Relaxed structures: SnGe3Si2N8

In SnGe3Si2N8, one Ge atom in 6 (site 1 of 3) was replaced by Al, V or Bi. All runs used one cell of 28 atoms, in which the atoms and the lattice relaxed.

SnGe3Si2N8 (Pm), relaxed in PBE (GPAW):
{"group": "Pm", "cell": {"a": 8.066, "b": 3.106, "c": 8.153, "beta": 119.5}, "sites": [["Ge", "1a", 0.5893, 0, 0.8283], ["Ge", "1b", 0.7769, 0.5, 0.6008], ["Ge", "1b", 0.8394, 0.5, 0.2372], ["N", "1a", 0.2915, 0, 0.9933], ["N", "1a", 0.3259, 0, 0.6634], ["N", "1a", 0.7098, 0, 0.6814], ["N", "1a", 0.986, 0, 0.2978], ["N", "1b", 0.039, 0.5, 0.6843], ["N", "1b", 0.3027, 0.5, 0.3602], ["N", "1b", 0.6602, 0.5, 0.9761], ["N", "1b", 0.6804, 0.5, 0.3416], ["Si", "1a", 0.1671, 0, 0.751], ["Si", "1a", 0.2364, 0, 0.4195], ["Sn", "1b", 0.3955, 0.5, 0.1653]]}

Al substituting for Ge (site 1 of 3) in SnGe3Si2N8 (Pm), 1 in 6, spin-polarized, relaxed in PBE (GPAW):
28
Lattice="0 6.2053 0 4.0549 0 6.9931 4.1379 -3.1027 -7.041" pbc="T T T"
N 5.309 0.004 -4.942
N 5.309 3.098 -4.942
N 3.012 -1.551 -4.577
N 3.009 1.551 -4.568
Si 3.793 -0.002 -4.12
Si 3.793 3.104 -4.12
N 4.062 -0.005 -2.396
N 4.062 3.108 -2.396
N 6.715 -1.551 -2.231
N 6.715 1.551 -2.212
Ge 5.816 0.015 -1.711
Ge 5.816 3.088 -1.711
Si 2.671 0.005 -1.327
Si 2.671 3.098 -1.327
N 2.728 1.551 -0.415
N 2.697 4.654 -0.44
N 5.664 -0.001 0.172
N 5.664 3.103 0.172
Ge 5.626 -1.551 1.206
Ge 5.642 1.551 1.201
Sn 2.29 1.551 1.596
Sn 2.304 4.654 1.583
N 4.175 1.551 2.372
N 4.173 4.654 2.363
Al 4.367 4.654 4.238
Ge 4.399 1.551 4.252
N 5.246 0.001 4.764
N 5.246 3.102 4.764

V substituting for Ge (site 1 of 3) in SnGe3Si2N8 (Pm), 1 in 6, spin-polarized, relaxed in PBE (GPAW):
28
Lattice="0 6.2305 0 4.0297 0 7.0137 4.1319 -3.1152 -7.0731" pbc="T T T"
N 5.295 0.008 -4.957
N 5.295 3.107 -4.957
N 3.002 -1.558 -4.57
N 2.988 1.558 -4.566
Si 3.782 0.003 -4.132
Si 3.782 3.113 -4.132
N 4.049 -0.001 -2.403
N 4.049 3.116 -2.403
N 6.695 -1.558 -2.246
N 6.7 1.558 -2.206
Ge 5.794 0.002 -1.709
Ge 5.794 3.113 -1.709
Si 2.676 0.004 -1.319
Si 2.676 3.111 -1.319
N 2.687 1.558 -0.424
N 2.673 4.673 -0.44
N 5.665 0 0.167
N 5.665 3.116 0.167
Ge 5.627 -1.558 1.194
Ge 5.612 1.558 1.201
Sn 2.26 1.558 1.591
Sn 2.287 4.673 1.59
N 4.14 1.558 2.337
N 4.174 4.673 2.367
Ge 4.35 1.558 4.183
V 4.373 4.673 4.208
N 5.218 0.01 4.754
N 5.218 3.106 4.754

Bi substituting for Ge (site 1 of 3) in SnGe3Si2N8 (Pm), 1 in 6, spin-polarized, relaxed in PBE (GPAW):
28
Lattice="0 6.3032 0 4.1657 0 7.0737 4.1123 -3.1516 -7.0419" pbc="T T T"
N 5.266 -3.105 -4.965
N 5.266 -0.047 -4.965
N 3.005 1.576 -4.577
N 2.871 -1.576 -4.52
Si 3.761 -0.006 -4.118
Si 3.761 3.157 -4.118
N 4.043 -0.013 -2.387
N 4.043 3.165 -2.387
N 6.69 -1.576 -2.288
N 6.571 1.576 -2.347
N 1.182 0.193 -1.906
N 1.182 2.959 -1.906
Ge 5.8 0.01 -1.711
Ge 5.8 3.142 -1.711
Si 2.762 0.054 -1.201
Si 2.762 3.097 -1.201
N 2.723 4.727 -0.451
N 2.969 1.576 -0.247
N 5.866 0.022 0.174
N 5.866 3.129 0.174
Ge 5.719 -1.576 1.14
Ge 5.743 1.576 1.248
Sn 2.18 4.727 1.535
Sn 2.422 1.576 1.777
N 4.132 4.727 2.083
N 4.331 1.576 2.511
Bi 4.605 4.727 4.193
Ge 4.462 1.576 4.386
